Relaxed structures: In3GaAs4

A uniaxial stress strained In3GaAs4 along [0001]. Positive strain is tensile. Indices refer to the conventional cell of the ordered crystal (R3m). On the cubic axes of the simpler crystal in which Ga and In aren't told apart, [0001] is of the type <111>. The atoms and the rest of the lattice relaxed, so that the only stress is the imposed one.

In3GaAs4 (R3m), +1.2% uniaxial strain along [0001], relaxed in PBE (VASP):
{"group": "R3m", "cell": {"a": 4.294, "c": 42.665}, "sites": [["As", "3a", 0, 0, 0.2469], ["As", "3a", 0, 0, 0.5034], ["As", "3a", 0, 0, 0.7514], ["As", "3a", 0, 0, 0.9993], ["Ga", "3a", 0, 0, 0.5622], ["In", "3a", 0, 0, 0.0623], ["In", "3a", 0, 0, 0.3101], ["In", "3a", 0, 0, 0.8144]]}

In3GaAs4 (R3m), +2.4% uniaxial strain along [0001], relaxed in PBE (VASP):
{"group": "R3m", "cell": {"a": 4.283, "c": 43.17}, "sites": [["As", "3a", 0, 0, 0.247], ["As", "3a", 0, 0, 0.5036], ["As", "3a", 0, 0, 0.7516], ["As", "3a", 0, 0, 0.9994], ["Ga", "3a", 0, 0, 0.5621], ["In", "3a", 0, 0, 0.0621], ["In", "3a", 0, 0, 0.3099], ["In", "3a", 0, 0, 0.8143]]}

In3GaAs4 (R3m), +3.6% uniaxial strain along [0001], relaxed in PBE (VASP):
{"group": "R3m", "cell": {"a": 4.274, "c": 43.676}, "sites": [["As", "3a", 0, 0, 0.0004], ["As", "3a", 0, 0, 0.2483], ["As", "3a", 0, 0, 0.4963], ["As", "3a", 0, 0, 0.7529], ["Ga", "3a", 0, 0, 0.438], ["In", "3a", 0, 0, 0.1859], ["In", "3a", 0, 0, 0.6902], ["In", "3a", 0, 0, 0.938]]}

In3GaAs4 (R3m), +3.6% uniaxial strain along [0001], other dimensions held, relaxed in PBE (VASP):
{"group": "R3m", "cell": {"a": 4.305, "c": 43.676}, "sites": [["As", "3a", 0, 0, 0.2471], ["As", "3a", 0, 0, 0.5036], ["As", "3a", 0, 0, 0.7516], ["As", "3a", 0, 0, 0.9995], ["Ga", "3a", 0, 0, 0.562], ["In", "3a", 0, 0, 0.0621], ["In", "3a", 0, 0, 0.3099], ["In", "3a", 0, 0, 0.8142]]}
